Relaxed structures: NbVO4

Biaxial strain was applied to NbVO4 in the (001) plane. Positive strain is tensile. Indices refer to the conventional cell of the ordered crystal (Cmmm). On the tetragonal axes of the simpler crystal in which V and Nb aren't told apart, (001) is of the type {001}. The atoms and the rest of the lattice relaxed, so that the only stress is the imposed one.

NbVO4 (Cmmm), spin-polarized, not the ground state, unstable to distortion according to a learned potential, relaxed in PBEsol (Quantum ESPRESSO):
{"group": "Cmmm", "cell": {"a": 6.551, "b": 6.636, "c": 2.965}, "sites": [["Nb", "2a", 0, 0, 0], ["O", "4g", 0.1955, 0.5, 0], ["O", "4j", 0, 0.204, 0.5], ["V", "2c", 0, 0.5, 0.5]]}

NbVO4 (Cmmm), +0.75% biaxial strain in the (001) plane, spin-polarized, not the ground state, relaxed in PBEsol (Quantum ESPRESSO):
{"group": "Cmmm", "cell": {"a": 6.6, "b": 6.686, "c": 2.941}, "sites": [["Nb", "2a", 0, 0, 0], ["O", "4g", 0.1961, 0.5, 0], ["O", "4j", 0, 0.2049, 0.5], ["V", "2c", 0, 0.5, 0.5]]}

NbVO4 (Cmmm), +1.5% biaxial strain in the (001) plane, spin-polarized, not the ground state, relaxed in PBEsol (Quantum ESPRESSO):
{"group": "Cmmm", "cell": {"a": 6.649, "b": 6.736, "c": 2.917}, "sites": [["Nb", "2a", 0, 0, 0], ["O", "4g", 0.1965, 0.5, 0], ["O", "4j", 0, 0.206, 0.5], ["V", "2c", 0, 0.5, 0.5]]}

NbVO4 (Cmmm), +2.25% biaxial strain in the (001) plane, spin-polarized, not the ground state, relaxed in PBEsol (Quantum ESPRESSO):
{"group": "Cmmm", "cell": {"a": 6.698, "b": 6.786, "c": 2.892}, "sites": [["Nb", "2a", 0, 0, 0], ["O", "4g", 0.1969, 0.5, 0], ["O", "4j", 0, 0.2073, 0.5], ["V", "2c", 0, 0.5, 0.5]]}

NbVO4 (Cmmm), +2.25% biaxial strain in the (001) plane, other dimensions held, spin-polarized, not the ground state, relaxed in PBEsol (Quantum ESPRESSO):
{"group": "Cmmm", "cell": {"a": 6.698, "b": 6.786, "c": 2.965}, "sites": [["Nb", "2a", 0, 0, 0], ["O", "4g", 0.1963, 0.5, 0], ["O", "4j", 0, 0.2019, 0.5], ["V", "2c", 0, 0.5, 0.5]]}
